BaPd2CSe (P4mm)

The starting structure is that of BaPd2P2 (P4/mmm), with P replaced by equal parts of C and Se in one ordered arrangement.

Method
GPAW relaxed the cell in PBEsol, with GPAW's PBE PAW data sets, plane waves to 500 eV, Gaussian smearing of 0.1 eV. A copy was also relaxed with the machine-learned potential PET-MAD-S 1.6.

Computing times, on virtual CPUs of a shared server
Method | k-points | One run
PBEsol (GPAW) | 10×10×6 | 2.1 min on 2 CPUs
SCAN (VASP) | 10×10×6 | not given
PET-MAD-S 1.6 | n/a | under 1 s on 1 CPU
One run is the wall time to compute the 5-atom cell from scratch, at fixed geometry with those k-points, plus any analysis of its bands, orbitals and charges, which differs between methods.

The density of states is a broadened average over interpolated bands, and can be 20% or more from the value at the Fermi level itself. The formation energy's elemental references include diamond-cubic C. The k-mesh alone can make changes of about 3% in the density of states, so its trend here is hardly resolved.

Properties
Property | PBEsol | PET-MAD-S 1.6
Formation energy (eV/atom) | −0.183 | −0.272
Volume per atom (Å³) | 18.83 | 19.88
Density of states at E_F (states/eV per atom) | 0.36 | n/a

It has no band gap in PBEsol. Local-orbital PBE in the program CP2K has no result, as its relaxation didn't settle in 14 steps.

Stability
At 0 K, PET-MAD-S 1.6 finds it unstable against strain.

Structure
The crystal is tetragonal (P4mm). Its primitive cell in JSON:
{"lattice_angstrom": [[0.0, 0.0, 3.8651], [-3.8651, 0.0, 0.0], [0.0, -6.3016, 0.0]], "species": ["C", "Se", "Pd", "Pd", "Ba"], "fractional": [[0.5, 0.5, 0.6898], [0.5, 0.5, 0.2382], [0.5, 0.0, 0.5472], [0.0, 0.5, 0.5472], [0.0, 0.0, 0.9777]]}